Relaxed structures: SnGeO2

In SnGeO2, every Sn atom was replaced by Mg, Cu, Zn or Pb. Each began in the structure of SnGeO2, and the atoms and the lattice relaxed within its symmetry.

MgGeO2 (P4/nmm), unstable to distortion according to a learned potential, relaxed in rVV10:
{"group": "P4/nmm", "origin": 2, "cell": {"a": 3.91, "c": 8.204}, "sites": [["Ge", "2c", 0.25, 0.25, 0.1152], ["Mg", "2c", 0.25, 0.25, 0.4799], ["O", "2a", 0.25, 0.75, 0], ["O", "2b", 0.25, 0.75, 0.5]]}

CuGeO2 (P4/nmm), unstable to distortion according to a learned potential, relaxed in rVV10:
{"group": "P4/nmm", "origin": 2, "cell": {"a": 3.828, "c": 7.97}, "sites": [["Cu", "2c", 0.25, 0.25, 0.542], ["Ge", "2c", 0.25, 0.25, 0.124], ["O", "2a", 0.25, 0.75, 0], ["O", "2b", 0.25, 0.75, 0.5]]}

ZnGeO2 (P4/nmm), unstable to distortion according to a learned potential, relaxed in rVV10:
{"group": "P4/nmm", "origin": 2, "cell": {"a": 3.878, "c": 8.193}, "sites": [["Ge", "2c", 0.25, 0.25, 0.1137], ["O", "2a", 0.25, 0.75, 0], ["O", "2b", 0.25, 0.75, 0.5], ["Zn", "2c", 0.25, 0.25, 0.4345]]}

PbGeO2 (P4/nmm), unstable to distortion according to a learned potential, relaxed in rVV10:
{"group": "P4/nmm", "origin": 2, "cell": {"a": 3.868, "c": 9.573}, "sites": [["Ge", "2c", 0.25, 0.25, 0.1005], ["O", "2a", 0.25, 0.75, 0], ["O", "2b", 0.25, 0.75, 0.5], ["Pb", "2c", 0.25, 0.25, 0.6333]]}

CuGeO2 (P4/nmm), held on the lattice of SnGeO2, relaxed in rVV10:
{"group": "P4/nmm", "origin": 2, "cell": {"a": 3.777, "c": 9.431}, "sites": [["Cu", "2c", 0.25, 0.25, 0.5414], ["Ge", "2c", 0.25, 0.25, 0.1089], ["O", "2a", 0.25, 0.75, 0], ["O", "2b", 0.25, 0.75, 0.5]]}
